Tetragonal HfPdCo from first principles

HfPdCo was modelled from HfPdCu (I4mm) by replacing Cu by Co.

How was it computed?
Structure relaxed by r2SCAN in our DFT code. Also run on that structure: PBEsol+SOC (VASP). Relaxed separately: PBEsol (our DFT code).

Computing times, on virtual CPUs of a shared AMD EPYC server
Method | k-points | One run
r2SCAN (our DFT code) | 12×12×12 | 2.2 min on 1 CPU
PBEsol (our DFT code) | 12×12×12 | 94 s on 1 CPU
PBEsol+SOC (VASP) | 12×12×12 | not given
r2SCAN+rVV10 (our DFT code) | 12×12×12 | 93 s on 1 CPU
RPA@PBEsol (VASP) | n/a | not given
PBEsol+DMFT (w2dynamics) | 18×18×18 | not given
One run is the wall time to compute the 3-atom cell from scratch, at fixed geometry with those k-points, plus any analysis of its bands, orbitals and charges, which differs between methods. The RPA's time for a cell covers about twenty starts of its program, on the primitive cell and several k-meshes, which count as one run. DMFT's k-points and times are for primitive cells, which can have fewer atoms, and one run covers its bands and all the iterations of its loop.

r2SCAN tends to overstate a metal's moments. The density of states is a broadened average over interpolated bands, and can be 20% or more from the value at the Fermi level itself. Bulk HfPdCo was computed with parallel spins. At its relaxed geometry under PBEsol, the lower of two antiparallel starts ends within 15 meV per magnetic atom, so the true order is left open. That test may not hold for r2SCAN, which finds much larger moments.

Where are the atoms?
The crystal is tetragonal (I4mm). Its primitive cell in fractional coordinates:
a, b, c = 3.265, 3.265, 4.993 Å; α, β, γ = 109.08°, 70.92°, 90°
Co 0.6627 0.3373 0.6747
Pd 0.3311 0.6689 0.3378
Hf 0.0073 0.9927 0.9854

What is known of its stability?
At 0 K, PBEsol finds no imaginary vibration at the zone centre. The RPA's numerical error is about 5 meV per atom in a crystal with a clear gap and 15 in one without (40 in a magnetic metal), or at times three times that, so it doesn't resolve smaller differences. Its formation energies count from magnetic elements whose own energies can be 0.1 to 0.2 eV per atom off. In RPA@PBEsol (VASP), at the r2SCAN geometry and so with some strain energy, this crystal's formation energy from the elements is −0.410 eV/atom.

What does the calculation predict?
Property | r2SCAN | PBEsol | PBEsol+SOC
Formation energy (eV/atom) | −0.426 | −0.373 | n/a
Spin moment per atom (μB) | 0.41 | 0.30 | 0.33
Volume per atom (Å³) | 15.74 | 15.12 | n/a
Bulk modulus (GPa) | 159 | 171 | n/a
Density of states at E_F (states/eV per atom) | 0.59 | 0.95 | 1.03
Shear modulus (GPa) | 63 | 47 | n/a

It has no band gap in r2SCAN, and the states at the Fermi level are mainly Hf d and Co d. LDA in the program GPAW disagrees on the density of states at E_F, giving 1.29 states/eV per atom. Dynamical mean-field theory (PBEsol+DMFT in w2dynamics; U = 7.3 eV and J = 0.88 eV on Co d) describes the paramagnet at 600 K. Such results depend on U and J. The paramagnet is a metal whose quasiparticles are damped, so its mass enhancement is rough. It has a mass enhancement of 3.0 and unscreened d moments of up to 0.9 μB.